Pb3SSeTe (Cm)

This crystal was built from Ge3SSeTe (Cm; itself made from GeTe by substitution) by replacing Ge by Pb.

We optimised the atoms and lattice with plane-wave PBE in VASP, keeping the symmetry. For comparison we relaxed it with the machine-learned potential PET-OMAD-S.

Computing times, on virtual CPUs of a shared server
Method | k-points | One run
PBE (VASP) | 6×6×6 | 3.5 min on 1 CPU
revTPSS (VASP) | 6×6×6 | 3.8 min on 4 CPUs
PET-OMAD-S | n/a | 1.9 s on 1 CPU
One run is the wall time to compute the 6-atom cell from scratch, at fixed geometry with those k-points, plus any analysis of its bands, orbitals and charges, which differs between methods.

Spin-orbit coupling is left out of the properties listed below, though the crystal holds Pb and Te. The formation energy's elemental references include the S8 molecule.

{"space_group": "Cm (No. 8)", "abc_angstrom": [19.287, 4.433, 4.548], "angles": [90, 102.96, 90], "sites": [["S", "2a", 0.5054, 0, 0.5677], ["Pb", "2a", 0.9979, 0, 0.9643], ["Pb", "2a", 0.3436, 0, 0.33], ["Pb", "2a", 0.6619, 0, 0.6937], ["Se", "2a", 0.8384, 0, 0.8754], ["Te", "2a", 0.1738, 0, 0.2158]]}

Band gap (eV): PBE gives 0.56
Formation energy (eV/atom): PBE gives −0.474, PET-OMAD-S gives −0.448
Volume per atom (Å³): PBE gives 31.58, PET-OMAD-S gives 29.61
Bulk modulus (GPa): PET-OMAD-S gives 39
Harmonic-mean hole mass (m_e): PBE gives 0.25

In PBE the gap is nearly direct; the valence edge is mainly Te p and Pb s.

At 0 K, PET-OMAD-S finds no imaginary vibration in a supercell of 24 atoms.